Cubic Ho3Ni6Si2 from first principles

The starting structure is Materials Project mp-1191275.

Method
VASP relaxed the atoms and the lattice in PBE, with PBE PAW potentials (Si, Ni_pv, Ho_3), a 520 eV cutoff, Gaussian smearing of 0.1 eV and 4×4×4 k-points along the computed cell's own vectors. The spins are collinear and spin–orbit coupling is left out, so no moment has an orbital part. An atom's moment is the part within a sphere round it, so the atoms' moments needn't add up to the cell's.

Computing times, on virtual CPUs of a shared Intel Xeon server
Method | k-points | Work | Runs | Total CPU time
PBE (VASP) | 4×4×4 | 1 cell of 22 atoms, relaxed | 4 | 2.7 h
A total includes any relaxation, mostly from another method's geometry, and further runs for band edges, spin states, other properties or references, whose cells and meshes can differ.

The 4f electrons of Ho are frozen in the core, as in Ho³⁺, so no computed moment includes theirs. By Hund's rules the free ion has 10 μB, from spin and orbit together, and a crystal's field can lower that. The PBE formation energy is against the pure elements, each relaxed by the same method, and has no fitted corrections. In a test on known compounds, such values lay typically 0.05 eV per atom from measured enthalpies, and over 0.18 in one case of ten. It doesn't show whether the crystal is stable against other compounds.

Structure
The crystal is cubic, Im-3m (No. 229), with a = 8.733 Å. These and the sites are of the conventional cell, and the computed one has 22 atoms.

Element | Site | Position | Spin moment in PBE, without the 4f electrons of Ho (μB)
Si | 8c | 1/4, 1/4, 1/4 | 0.00
Ni | 24h | 0, 0.3301, 0.3301 | 0.00
Ho | 12e | 0, 0, 0.2862 | 0.00

Results
Property | Method and value
Net spin moment of the 22-atom cell, without the 4f electrons of Ho | PBE gives 0.00 μB
Formation energy | PBE gives −0.674 eV/atom
Volume | PBE gives 15.14 Å³ per atom

In PBE the state given has no atom with a moment of 0.1 μB or more, and no gap or one of under 0.1 eV. Its spins started with sizes of 1.5 μB on Ni. The crystal was first relaxed from a start with parallel spins, and two other patterns of signs were then tried at that geometry. Both ended with much the same moments as the first. An order that wasn't tried may lie lower. The relaxation kept the symmetry of the atoms and their starting spins. Any distortions of under 0.02 Å were then averaged out.